Relaxed structures from a DFT study of interstitial Ni in GaP (F-43m)

They can include metastable forms and reference structures, such as a clean host or a free molecule. Learned potentials proposed many of the starting structures, and made any amorphous part.

A periodic cell (Ga27NiP27, charge -1, atomic moments summing to 0.4 μB), relaxed in r2SCAN:
55
Lattice="-8.178 0 8.178 0 8.178 8.178 -8.178 8.178 0" pbc="T T T"
Ni -2.348 2.425 2.432
Ga -8.178 5.482 2.714
P -4.061 4.082 4.053
P -6.802 6.826 4.081
P -9.532 9.558 4.136
Ga -5.462 0.03 5.441
Ga -8.172 2.752 5.447
Ga -5.436 5.442 5.428
Ga -10.902 5.486 5.442
Ga -8.153 8.175 5.451
Ga -10.903 10.906 5.458
P -6.8 4.123 6.795
P -9.536 6.836 6.811
P -4.093 6.831 6.799
P -12.276 9.557 6.816
P -6.809 9.564 6.809
P -9.549 12.291 6.808
Ga -8.147 5.461 8.142
Ga -8.183 0.029 8.169
Ga -5.459 2.745 8.162
Ga -13.633 5.477 8.174
Ga -2.728 5.476 8.162
Ga -10.906 8.188 8.168
Ga -5.445 8.188 8.163
Ga -8.18 10.924 8.164
P -9.541 4.15 9.526
P -12.265 6.834 9.541
P -6.812 6.837 9.525
P -14.979 9.56 9.526
P -9.543 9.556 9.534
P -4.118 9.585 9.537
P -12.27 12.29 9.529
P -6.828 12.298 9.53
P -9.545 15.007 9.529
Ga -10.895 5.456 10.888
Ga -5.457 5.478 10.892
Ga -13.633 8.19 10.893
Ga -8.174 8.19 10.893
Ga -16.313 10.914 10.889
Ga -10.905 10.927 10.893
Ga -5.476 10.924 10.888
Ga -10.892 16.349 10.891
P -9.546 6.837 12.257
P -12.265 9.559 12.258
P -6.827 9.566 12.26
P -14.989 12.292 12.257
P -9.54 12.293 12.258
P -12.269 15.021 12.253
Ga -8.187 5.471 13.619
Ga -10.902 8.193 13.626
Ga -13.632 10.929 13.624
P -9.538 9.568 14.976
P -12.267 12.3 14.979
P -14.996 15.015 14.982
Ga -10.898 10.929 16.318

A periodic cell (Ga27NiP27, charge -1, atomic moments summing to 0.4 μB), relaxed in r2SCAN:
55
Lattice="-8.178 0 8.178 0 8.178 8.178 -8.178 8.178 0" pbc="T T T"
Ga -2.696 0.026 2.69
Ga -5.423 2.747 2.697
Ga -8.155 5.479 2.698
P -4.05 4.115 4.047
P -6.785 6.846 4.048
P -9.506 9.563 4.059
Ga -5.422 0.033 5.417
Ga -2.691 2.759 5.417
Ga -10.866 5.486 5.423
Ga -5.43 5.463 5.394
Ga -8.139 8.205 5.426
Ga -2.722 8.158 5.46
P -6.784 4.118 6.74
P -9.505 6.846 6.791
P -4.104 6.781 6.836
P -12.231 9.567 6.783
P -6.779 9.571 6.79
P -9.495 12.294 6.773
Ga -8.148 0.036 8.148
Ga -13.597 5.483 8.148
Ga -8.153 10.925 8.15
Ga -10.867 2.751 8.153
Ga -8.153 5.473 8.152
Ga -10.864 8.212 8.152
Ga -5.431 8.19 8.157
Ga -13.597 10.908 8.151
Ga -10.846 13.632 8.161
Ni -5.667 5.182 8.425
P -9.506 4.118 9.513
P -12.23 6.844 9.516
P -6.78 6.873 9.515
P -14.956 9.563 9.508
P -9.504 9.565 9.522
P -4.06 9.568 9.507
P -12.185 12.284 9.53
P -6.784 12.293 9.509
P -9.502 15.027 9.506
Ga -8.142 2.755 10.873
Ga -10.857 5.48 10.878
Ga -13.599 8.211 10.879
Ga -8.171 8.188 10.902
Ga -10.865 10.898 10.91
Ga -13.6 13.647 10.896
P -6.788 9.566 12.235
P -14.962 12.295 12.242
P -9.506 12.293 12.247
P -12.235 15.021 12.239
P -9.524 6.859 12.252
P -12.238 9.551 12.259
Ga -8.151 5.484 13.587
Ga -13.602 10.926 13.598
Ga -8.165 10.902 13.607
P -9.525 9.556 14.966
P -12.234 12.292 14.965
P -14.963 15.023 14.961

A periodic cell (Ga27NiP27, charge +2, atomic moments summing to 1.5 μB), relaxed in r2SCAN:
55
Lattice="-8.178 0 8.178 0 8.178 8.178 -8.178 8.178 0" pbc="T T T"
Ga -0.081 0.074 0.016
Ga -5.457 5.46 0.068
Ga -2.737 0.075 2.671
Ga -0.071 2.735 2.68
Ga -5.474 2.756 2.737
Ga -8.191 5.474 2.741
Ga -2.761 5.463 2.739
Ga -5.478 8.185 2.742
P -4.114 4.1 4.099
P -6.834 6.824 4.098
P -9.562 9.55 4.11
Ga -5.484 0.111 5.448
Ga -2.757 2.75 5.45
Ga -0.117 5.477 5.444
Ga -8.197 2.756 5.458
Ga -10.864 5.46 5.478
Ga -5.477 5.466 5.455
Ga -8.19 8.184 5.455
Ga -2.763 8.183 5.459
Ga -5.458 10.856 5.477
P -6.833 4.1 6.817
P -9.549 6.838 6.835
P -4.116 6.818 6.816
P -6.846 9.537 6.832
P -12.271 9.552 6.84
P -9.563 12.262 6.838
Ga -5.483 2.751 8.175
Ga -8.194 5.462 8.171
Ga -2.76 5.475 8.174
Ga -10.914 8.189 8.197
Ga -5.474 8.181 8.17
Ga -8.187 10.915 8.193
Ga -2.76 10.933 8.175
P -9.579 4.119 9.531
P -6.859 6.842 9.532
P -15.001 9.549 9.546
P -9.563 9.562 9.549
P -4.139 9.567 9.527
P -12.276 12.263 9.55
P -9.565 14.989 9.544
P -12.276 6.838 9.561
P -6.845 12.275 9.558
Ga -5.489 5.481 10.817
Ga -8.207 8.2 10.906
Ga -10.92 10.916 10.924
P -9.579 6.841 12.253
P -12.281 9.538 12.265
P -6.854 9.568 12.256
P -14.991 12.232 12.303
P -9.553 12.276 12.265
P -12.244 14.987 12.292
Ni -13.982 13.981 13.303
P -9.584 9.568 14.972
P -12.316 12.305 14.972
P -14.999 14.984 15.042

A periodic cell (Ga27NiP27), relaxed in r2SCAN:
55
Lattice="-8.178 0 8.178 0 8.178 8.178 -8.178 8.178 0" pbc="T T T"
Ga -5.483 5.476 0.029
Ga -5.478 2.747 2.736
Ga -0.052 2.739 2.704
Ga -8.203 5.471 2.731
Ga -2.752 5.469 2.738
Ga -5.479 8.192 2.729
P -4.107 4.099 4.101
P -6.837 6.827 4.096
P -9.568 9.552 4.092
Ga -5.487 10.897 5.448
Ga -5.472 0.055 5.461
Ga -8.197 2.747 5.455
Ga -2.743 2.738 5.463
Ga -10.906 5.476 5.45
Ga -5.474 5.464 5.458
Ga -0.058 5.465 5.463
Ga -8.204 8.191 5.454
Ga -2.757 8.188 5.453
P -6.831 4.098 6.825
P -9.556 6.831 6.829
P -4.11 6.823 6.822
P -6.843 9.547 6.824
P -12.276 9.554 6.833
P -9.557 12.27 6.834
Ga -5.47 2.736 8.189
Ga -8.195 5.468 8.18
Ga -2.747 5.463 8.185
Ga -10.919 8.19 8.191
Ga -5.48 8.187 8.176
Ga -0.058 8.225 8.178
Ga -8.195 10.91 8.193
P -9.577 4.114 9.533
P -6.838 6.831 9.542
P -15.02 9.552 9.543
P -4.129 9.573 9.526
P -9.566 15.008 9.545
P -12.282 6.832 9.555
P -9.556 9.547 9.556
P -12.276 12.269 9.552
P -6.842 12.277 9.555
Ga -5.469 5.464 10.872
Ga -8.192 8.185 10.918
Ga -2.755 8.227 10.874
Ga -10.919 10.91 10.916
P -9.569 6.832 12.274
P -12.289 9.548 12.269
P -6.84 9.562 12.271
P -15.027 12.247 12.261
P -9.558 12.277 12.27
P -12.25 15.024 12.267
Ni -13.979 13.967 13.303
P -9.585 9.573 14.983
P -12.321 12.312 14.969
P -15.019 15.024 15.039
Ga -10.948 10.943 16.342

A periodic cell (Ga27NiP27, charge +3, atomic moments summing to 2.1 μB), relaxed in r2SCAN:
55
Lattice="-8.178 0 8.178 0 8.178 8.178 -8.178 8.178 0" pbc="T T T"
Ga -0.083 0.087 0.026
Ga -5.461 5.45 0.071
Ga -2.731 0.087 2.671
Ga -0.068 2.737 2.685
Ga -5.476 2.761 2.739
Ga -8.197 5.478 2.737
Ga -2.759 5.471 2.738
Ga -5.48 8.196 2.738
P -4.114 4.099 4.1
P -6.839 6.814 4.096
P -9.56 9.557 4.113
Ga -5.492 0.112 5.442
Ga -2.762 2.748 5.453
Ga -8.19 2.761 5.453
Ga -10.862 5.451 5.475
Ga -5.472 5.482 5.456
Ga -0.13 5.486 5.46
Ga -8.193 8.196 5.454
Ga -2.755 8.195 5.458
Ga -5.45 10.855 5.486
P -6.83 4.099 6.816
P -9.551 6.826 6.829
P -4.111 6.82 6.819
P -12.274 9.547 6.837
P -6.845 9.53 6.832
P -9.567 12.257 6.84
Ga -5.479 2.749 8.171
Ga -10.93 2.758 8.178
Ga -8.191 5.47 8.171
Ga -2.758 5.472 8.175
Ga -10.92 8.19 8.19
Ga -5.469 8.194 8.174
Ga -8.193 10.912 8.191
P -9.574 4.12 9.535
P -6.856 6.841 9.528
P -9.569 9.545 9.546
P -14.999 9.558 9.55
P -4.139 9.575 9.529
P -12.273 12.258 9.544
P -9.568 14.99 9.543
P -12.285 6.826 9.561
P -6.854 12.263 9.56
Ga -5.474 5.487 10.802
Ga -8.205 8.204 10.902
Ga -10.921 10.912 10.918
P -6.86 9.568 12.248
P -9.58 6.84 12.254
P -12.284 9.53 12.27
P -14.981 12.236 12.311
P -9.555 12.262 12.261
P -12.241 14.972 12.285
Ni -13.986 13.977 13.3
P -9.58 9.575 14.97
P -12.313 12.299 14.98
P -15.006 14.971 15.045

A periodic cell (Ga64NiP64, charge +2, atomic moments summing to 1.6 μB), relaxed in r2SCAN:
129
Lattice="-10.904 0 10.904 0 10.904 10.904 -10.904 10.904 0" pbc="T T T"
Ga -0.054 0.051 0.036
Ga -2.732 2.728 0.005
Ga -5.431 5.439 0.023
Ga -8.187 8.179 0.089
Ga -2.725 0.003 2.727
Ga -5.447 2.727 2.72
Ga -0.006 2.724 2.729
Ga -8.171 5.438 2.745
Ga -2.729 5.443 2.723
Ga -10.901 8.174 2.74
Ga -5.446 8.17 2.744
Ga -8.177 10.897 2.74
P -4.09 4.082 4.093
P -6.814 6.808 4.096
P -9.538 9.533 4.094
P -12.262 12.257 4.094
Ga -5.419 0.05 5.398
Ga -2.724 2.724 5.447
Ga -0.048 5.431 5.403
Ga -8.179 2.732 5.456
Ga -5.454 5.449 5.456
Ga -10.9 5.452 5.457
Ga -13.617 8.173 5.456
Ga -8.177 8.173 5.459
Ga -2.743 8.174 5.453
Ga -10.9 10.896 5.457
Ga -5.457 10.898 5.457
Ga -8.179 13.616 5.456
P -6.816 4.083 6.819
P -9.539 6.81 6.817
P -4.092 6.809 6.819
P -12.263 9.532 6.818
P -6.816 9.534 6.818
P -14.99 12.26 6.827
P -9.539 12.258 6.818
P -12.263 14.99 6.826
Ga -8.177 0.058 8.183
Ga -10.901 2.732 8.178
Ga -5.453 2.73 8.179
Ga -13.612 5.439 8.185
Ga -2.742 5.443 8.178
Ga -8.178 5.453 8.179
Ga -16.269 8.178 8.17
Ga -10.898 8.172 8.18
Ga -5.458 8.174 8.179
Ga -0.088 8.17 8.188
Ga -13.617 10.897 8.179
Ga -8.177 10.896 8.18
Ga -2.74 10.897 8.179
Ga -10.9 13.616 8.177
Ga -5.446 13.612 8.185
Ga -8.177 16.281 8.179
P -9.537 4.083 9.54
P -12.261 6.808 9.542
P -6.815 6.809 9.541
P -9.539 9.534 9.54
P -4.091 9.532 9.541
P -12.266 12.263 9.544
P -6.813 12.256 9.543
P -14.994 14.983 9.547
P -14.974 9.542 9.559
P -17.707 12.261 9.553
P -9.546 14.971 9.558
P -12.282 17.692 9.558
Ga -8.177 2.731 10.904
Ga -10.9 5.449 10.902
Ga -5.455 5.45 10.901
Ga -13.613 8.169 10.91
Ga -8.178 8.174 10.898
Ga -2.739 8.174 10.906
Ga -16.347 10.9 10.913
Ga -10.899 10.898 10.899
Ga -5.453 10.896 10.903
Ga -13.628 13.625 10.907
Ga -8.171 13.612 10.91
Ga -10.905 16.342 10.914
P -12.264 4.082 12.267
P -14.989 6.817 12.271
P -9.538 6.809 12.264
P -17.701 9.542 12.286
P -12.265 9.543 12.267
P -6.815 9.532 12.265
P -20.433 12.26 12.27
P -14.99 12.263 12.271
P -9.545 12.26 12.268
P -4.089 12.257 12.267
P -17.713 14.983 12.267
P -12.268 14.984 12.272
P -6.819 14.989 12.266
P -14.992 17.707 12.268
P -9.548 17.691 12.29
P -12.267 20.424 12.27
Ga -8.179 5.442 13.615
Ga -10.903 8.174 13.614
Ga -5.45 8.173 13.617
Ga -13.628 10.902 13.632
Ga -8.178 10.897 13.616
Ga -16.354 13.624 13.632
Ga -10.904 13.624 13.632
Ga -13.629 16.351 13.632
P -12.277 6.826 14.984
P -14.993 9.543 14.995
P -9.551 9.542 14.983
P -17.716 12.263 14.995
P -12.265 12.261 14.995
P -6.83 12.269 14.984
P -20.435 14.99 14.997
P -14.989 14.984 14.992
P -9.546 14.983 14.998
P -17.702 17.691 14.979
P -12.267 17.709 14.994
P -14.991 20.424 14.993
Ga -8.169 8.17 16.267
Ga -10.907 10.902 16.353
Ga -13.629 13.624 16.356
Ga -16.346 16.342 16.355
P -12.276 9.542 17.709
P -14.992 12.26 17.715
P -9.546 12.259 17.714
P -17.702 14.971 17.714
P -12.263 14.983 17.714
P -20.429 17.708 17.736
P -14.971 17.691 17.712
P -17.692 20.421 17.714
Ni -19.127 19.18 19.039
P -12.276 12.269 20.431
P -14.995 14.989 20.441
P -17.729 17.73 20.437
P -20.452 20.421 20.473

A periodic cell (Ga64NiP64), relaxed in r2SCAN:
129
Lattice="-10.904 0 10.904 0 10.904 10.904 -10.904 10.904 0" pbc="T T T"
Ga -5.431 5.431 0.002
Ga -8.177 8.176 0.018
Ga -8.179 5.455 2.724
Ga -10.906 8.178 2.729
Ga -5.455 8.181 2.723
Ga -8.178 10.907 2.729
P -4.086 4.086 4.086
P -6.813 6.814 4.088
P -9.541 9.541 4.09
P -12.267 12.266 4.087
Ga -0.002 5.432 5.432
Ga -13.619 8.171 5.447
Ga -16.338 10.902 5.434
Ga -8.171 13.619 5.449
Ga -8.18 2.723 5.455
Ga -10.899 5.448 5.45
Ga -5.45 5.45 5.45
Ga -8.177 8.178 5.45
Ga -2.723 8.181 5.456
Ga -10.905 10.904 5.452
Ga -5.45 10.9 5.45
Ga -13.629 13.628 5.453
P -6.814 4.087 6.814
P -9.539 6.813 6.814
P -4.088 6.813 6.814
P -12.267 9.538 6.814
P -6.813 9.538 6.814
P -14.993 12.264 6.818
P -9.539 12.265 6.814
P -12.268 14.992 6.817
Ga -8.177 0.017 8.176
Ga -10.906 2.728 8.178
Ga -5.456 2.723 8.18
Ga -13.621 5.449 8.172
Ga -8.178 5.45 8.177
Ga -2.724 5.455 8.18
Ga -16.293 8.174 8.177
Ga -10.903 8.177 8.177
Ga -5.45 8.178 8.177
Ga -0.017 8.177 8.177
Ga -13.625 10.906 8.178
Ga -8.176 10.903 8.177
Ga -2.729 10.907 8.178
Ga -10.906 13.626 8.176
Ga -5.45 13.621 8.171
Ga -8.175 16.292 8.177
P -9.542 4.089 9.542
P -12.267 6.814 9.539
P -6.813 6.813 9.539
P -14.985 9.55 9.549
P -9.539 9.539 9.54
P -4.089 9.541 9.542
P -17.721 12.27 9.549
P -12.265 12.266 9.543
P -6.813 12.266 9.54
P -14.991 14.989 9.536
P -9.55 14.986 9.548
P -12.271 17.721 9.548
Ga -10.902 0 10.903
Ga -8.178 2.728 10.906
Ga -5.45 5.449 10.9
Ga -10.905 5.452 10.905
Ga -13.628 8.176 10.905
Ga -8.176 8.176 10.903
Ga -2.729 8.178 10.906
Ga -16.36 10.905 10.906
Ga -10.903 10.902 10.904
Ga -5.453 10.904 10.905
Ga -13.63 13.63 10.904
Ga -8.176 13.628 10.905
Ga -10.906 16.361 10.906
P -12.267 4.086 12.268
P -14.993 6.815 12.268
P -9.54 6.814 12.266
P -17.722 9.549 12.272
P -12.267 9.541 12.267
P -6.813 9.538 12.267
P -20.444 12.267 12.268
P -14.992 12.265 12.265
P -9.542 12.267 12.265
P -4.086 12.265 12.267
P -17.715 14.99 12.263
P -12.265 14.992 12.266
P -6.815 14.991 12.268
P -14.991 17.714 12.262
P -9.549 17.72 12.273
P -12.266 20.443 12.266
Ga -8.172 5.449 13.621
Ga -13.629 5.455 13.63
Ga -10.905 8.178 13.628
Ga -13.63 10.903 13.63
Ga -8.177 10.906 13.625
Ga -21.804 13.63 13.631
Ga -16.355 13.629 13.629
Ga -10.904 13.63 13.63
Ga -5.453 13.628 13.63
Ga -13.629 16.355 13.629
Ga -16.353 19.074 13.621
Ga -13.63 21.803 13.63
P -12.266 6.817 14.994
P -14.991 9.536 14.992
P -9.549 9.55 14.985
P -17.714 12.262 14.991
P -12.266 12.265 14.992
P -6.817 12.264 14.994
P -20.43 14.987 14.989
P -14.991 14.991 14.991
P -9.536 14.99 14.991
P -17.71 17.708 14.978
P -12.261 17.713 14.991
P -14.989 20.429 14.989
Ga -8.179 8.174 16.295
Ga -10.907 10.905 16.36
Ga -13.629 13.629 16.355
Ga -16.356 16.357 16.358
P -12.271 9.548 17.723
P -14.991 12.263 17.716
P -9.549 12.27 17.721
P -17.711 14.975 17.709
P -12.263 14.99 17.716
P -20.481 17.719 17.711
P -14.974 17.711 17.709
P -17.719 20.474 17.716
Ni -18.676 18.651 18.687
P -12.267 12.266 20.445
P -14.988 14.986 20.431
P -20.441 20.442 20.442
P -17.709 17.718 20.486
Ga -13.63 13.63 21.805

A periodic cell (Ga64NiP64, charge +1, atomic moments summing to 0.8 μB), relaxed in r2SCAN:
129
Lattice="-10.904 0 10.904 0 10.904 10.904 -10.904 10.904 0" pbc="T T T"
Ga -5.451 5.454 0.001
Ga -2.727 0.008 2.725
Ga -5.451 2.731 2.725
Ga -8.171 5.457 2.725
Ga -10.907 8.195 2.721
Ga -8.189 10.906 2.718
P -4.09 4.094 4.087
P -6.816 6.823 4.089
P -9.546 9.547 4.088
P -12.269 12.274 4.087
Ga -5.456 0.01 5.45
Ga -2.728 2.732 5.448
Ga -5.451 5.457 5.448
Ga -13.635 8.195 5.449
Ga -8.182 8.184 5.449
Ga -10.909 10.913 5.447
Ga -8.178 2.728 5.452
Ga -10.898 5.449 5.458
Ga -5.45 10.902 5.461
P -6.819 4.096 6.807
P -9.542 6.821 6.815
P -4.092 6.826 6.808
P -12.268 9.547 6.811
P -6.821 9.543 6.817
P -14.995 12.273 6.811
P -9.545 12.276 6.812
P -12.269 14.999 6.812
Ga -10.904 2.728 8.178
Ga -5.459 2.732 8.161
Ga -13.631 5.457 8.185
Ga -8.181 5.453 8.175
Ga -2.729 5.464 8.157
Ga -16.362 8.188 8.183
Ga -10.907 8.184 8.175
Ga -5.451 8.184 8.177
Ga -13.639 10.906 8.167
Ga -8.181 10.913 8.175
Ga -10.909 13.641 8.171
Ga -5.453 13.637 8.182
P -9.549 4.096 9.537
P -12.267 6.822 9.54
P -6.821 6.822 9.536
P -9.54 9.544 9.536
P -14.99 9.55 9.544
P -4.092 9.551 9.536
P -17.729 12.286 9.531
P -12.261 12.252 9.531
P -6.818 12.273 9.539
P -15.008 15.014 9.516
P -9.552 14.996 9.547
P -12.284 17.739 9.524
Ga -13.606 13.669 10.809
Ga -10.906 0.009 10.9
Ga -13.631 2.731 10.905
Ga -8.195 2.732 10.897
Ga -10.908 5.457 10.905
Ga -5.459 5.461 10.896
Ga -19.076 8.189 10.898
Ga -13.632 8.178 10.904
Ga -8.179 8.184 10.905
Ga -2.727 8.204 10.896
Ga -16.387 10.908 10.871
Ga -10.895 10.903 10.907
Ga -5.453 10.912 10.903
Ga -8.174 13.637 10.903
Ga -10.884 16.434 10.866
P -15.01 17.745 12.25
P -12.268 4.094 12.266
P -14.995 6.819 12.265
P -9.548 6.826 12.264
P -12.26 9.537 12.259
P -17.715 9.551 12.27
P -6.82 9.552 12.264
P -14.981 12.238 12.284
P -20.448 12.272 12.265
P -9.529 12.263 12.262
P -4.09 12.271 12.266
P -17.743 15.013 12.252
P -12.214 14.988 12.251
P -6.816 14.996 12.267
P -9.536 17.734 12.276
P -12.269 20.453 12.264
Ni -13.989 13.99 13.268
Ga -10.908 2.732 13.628
Ga -13.632 5.455 13.628
Ga -8.198 5.464 13.626
Ga -16.356 8.179 13.627
Ga -10.905 8.182 13.632
Ga -5.461 8.204 13.629
Ga -13.615 10.866 13.646
Ga -8.177 10.906 13.634
Ga -10.862 13.624 13.633
Ga -13.64 16.444 13.616
Ga -16.451 13.666 13.653
P -12.27 6.82 14.99
P -15.001 9.537 15.001
P -9.543 9.545 14.993
P -17.73 12.252 15.001
P -12.273 12.28 14.989
P -6.817 12.273 14.99
P -20.448 14.998 14.991
P -15.009 14.985 15.044
P -9.533 15.002 14.996
P -17.735 17.738 14.976
P -12.259 17.723 15.002
P -14.996 20.454 14.991
Ga -10.909 5.458 16.351
Ga -13.627 8.182 16.356
Ga -8.186 8.191 16.363
Ga -10.898 10.907 16.362
Ga -19.089 13.641 16.353
Ga -13.627 13.623 16.401
Ga -16.39 16.434 16.374
P -12.267 9.545 17.717
P -15 12.262 17.732
P -9.54 12.272 17.72
P -17.712 14.997 17.707
P -12.264 15.002 17.727
P -20.446 17.716 17.717
P -14.983 17.735 17.725
P -17.716 20.45 17.718
Ga -10.896 8.191 19.073
Ga -13.626 10.906 19.084
Ga -8.181 10.905 19.078
Ga -19.081 16.368 19.082
P -12.27 12.273 20.443
P -14.994 14.997 20.444
P -17.717 17.721 20.447
P -20.445 20.451 20.447

A periodic cell (Ga64NiP64), relaxed in r2SCAN:
129
Lattice="-10.904 0 10.904 0 10.904 10.904 -10.904 10.904 0" pbc="T T T"
Ga -0.004 0.005 0.002
Ga -5.455 5.452 0.003
Ga -2.725 0 2.726
Ga -5.45 2.726 2.723
Ga -0.002 2.729 2.727
Ga -8.166 5.448 2.72
Ga -2.726 5.453 2.727
Ga -5.452 8.177 2.725
Ga -8.181 10.908 2.73
P -4.089 4.088 4.089
P -6.815 6.815 4.088
P -9.543 9.539 4.09
P -12.267 12.266 4.09
Ga -8.164 2.72 5.448
Ga -8.178 8.18 5.45
Ga -5.455 0.003 5.453
Ga -2.725 2.728 5.452
Ga -10.823 5.451 5.454
Ga -5.452 5.452 5.452
Ga -0.001 5.453 5.452
Ga -13.636 8.2 5.459
Ga -2.727 8.18 5.452
Ga -10.905 10.905 5.454
Ga -5.453 10.904 5.451
P -6.814 4.089 6.817
P -9.534 6.828 6.827
P -4.088 6.814 6.814
P -6.814 9.54 6.811
P -12.269 9.551 6.822
P -14.991 12.267 6.814
P -9.538 12.267 6.812
P -12.266 14.993 6.817
Ga -5.45 2.726 8.177
Ga -13.635 5.458 8.201
Ga -8.177 5.453 8.18
Ga -2.726 5.453 8.179
Ga -16.361 8.183 8.181
Ga -10.914 8.185 8.183
Ga -5.451 8.18 8.175
Ga -0.001 8.178 8.178
Ga -19.082 10.906 8.183
Ga -13.63 10.908 8.182
Ga -8.177 10.902 8.175
Ga -2.726 10.905 8.178
Ga -10.901 13.63 8.177
Ga -5.46 13.639 8.186
Ga -8.178 16.357 8.178
P -9.542 4.089 9.537
P -6.811 6.814 9.537
P -14.994 9.543 9.543
P -9.537 9.539 9.541
P -4.087 9.541 9.539
P -17.721 12.273 9.544
P -12.264 12.265 9.537
P -6.818 12.264 9.543
P -14.994 14.994 9.541
P -9.537 14.993 9.536
P -12.267 17.72 9.542
P -12.268 6.824 9.551
Ga -13.63 2.728 10.903
Ga -8.183 2.732 10.907
Ga -10.905 5.453 10.903
Ga -5.454 5.453 10.904
Ga -19.078 8.184 10.902
Ga -13.63 8.183 10.907
Ga -8.175 8.175 10.903
Ga -2.725 8.183 10.902
Ga -16.358 10.905 10.901
Ga -10.902 10.905 10.902
Ga -5.45 10.904 10.903
Ga -13.626 13.626 10.892
Ga -8.18 13.63 10.904
Ga -10.898 16.354 10.892
P -12.257 14.985 12.238
P -12.268 4.09 12.266
P -14.992 6.815 12.267
P -9.54 6.814 12.265
P -17.719 9.545 12.272
P -12.263 9.539 12.264
P -6.813 9.54 12.266
P -20.447 12.269 12.27
P -14.982 12.259 12.26
P -9.542 12.268 12.27
P -4.085 12.266 12.265
P -17.715 14.992 12.268
P -6.812 14.99 12.264
P -15.005 17.734 12.26
P -9.531 17.71 12.259
P -12.265 20.442 12.269
Ga -8.177 5.452 13.629
Ga -10.903 8.178 13.629
Ga -5.456 8.185 13.641
Ga -13.626 10.892 13.625
Ga -8.177 10.904 13.629
Ga -16.348 13.614 13.612
Ga -10.911 13.637 13.636
Ga -13.631 16.359 13.552
Ga -10.886 19.073 13.613
P -12.267 6.817 14.993
P -14.994 9.54 14.992
P -9.538 9.537 14.991
P -12.257 12.238 14.982
P -17.715 12.268 14.994
P -6.809 12.264 14.989
P -20.444 14.994 14.993
P -15.028 14.999 14.986
P -9.511 14.981 14.984
P -17.729 17.726 14.993
P -12.273 17.756 14.997
P -14.997 20.456 14.995
Ni -13.14 15.863 15.877
Ga -8.18 8.181 16.357
Ga -10.899 10.893 16.352
Ga -19.08 13.632 16.355
Ga -13.631 13.553 16.353
Ga -16.375 16.362 16.357
P -12.267 9.541 17.72
P -15.006 12.265 17.731
P -9.534 12.26 17.709
P -17.724 14.995 17.723
P -20.446 17.72 17.72
P -14.998 17.724 17.724
P -17.723 20.449 17.721
P -12.267 15 17.759
Ga -10.887 13.614 19.075
P -12.268 12.269 20.441
P -17.72 17.718 20.448
P -20.449 20.447 20.448
P -15 14.993 20.453

A periodic cell (Ga27NiP27), relaxed in r2SCAN:
55
Lattice="-8.178 0 8.178 0 8.178 8.178 -8.178 8.178 0" pbc="T T T"
Ga -0.022 0.022 0.022
Ga -2.724 2.725 0.009
Ga -5.462 5.454 0.012
Ga -2.72 0.015 2.72
Ga -5.456 2.726 2.73
Ga -0.011 2.722 2.723
Ga -8.178 5.447 2.73
Ga -2.728 5.455 2.731
Ga -5.45 8.173 2.729
P -4.09 4.086 4.093
P -6.815 6.81 4.092
P -9.54 9.539 4.101
Ga -10.893 5.451 5.447
Ga -5.455 0.012 5.458
Ga -5.454 5.449 5.457
Ga -8.177 8.173 5.457
Ga -2.727 8.174 5.452
Ga -10.905 10.906 5.459
Ga -5.452 10.886 5.452
Ga -8.185 13.632 5.463
P -6.816 4.083 6.819
P -9.544 6.813 6.82
P -4.089 6.811 6.819
P -12.264 9.536 6.82
P -6.818 9.537 6.819
P -9.535 12.262 6.821
Ga -8.178 5.454 8.179
Ga -10.905 8.176 8.181
Ga -5.456 8.175 8.178
Ga -13.629 10.902 8.18
Ga -8.178 10.899 8.181
Ga -10.903 13.628 8.178
P -9.542 4.092 9.544
P -12.265 6.812 9.542
P -6.817 6.813 9.544
P -14.988 9.541 9.55
P -9.539 9.534 9.542
P -4.097 9.54 9.541
P -12.261 12.258 9.544
P -6.819 12.26 9.542
P -9.544 14.984 9.549
Ga -5.446 5.449 10.889
Ga -8.178 8.176 10.906
Ga -10.902 10.897 10.903
P -9.537 6.813 12.27
P -12.263 9.536 12.266
P -6.818 9.536 12.268
P -14.992 12.266 12.267
P -9.543 12.258 12.265
P -12.261 15.005 12.26
Ga -8.179 10.902 13.63
Ni -13.647 13.649 13.633
P -9.547 9.543 14.991
P -12.272 12.27 14.992
P -15.009 15.018 15.015
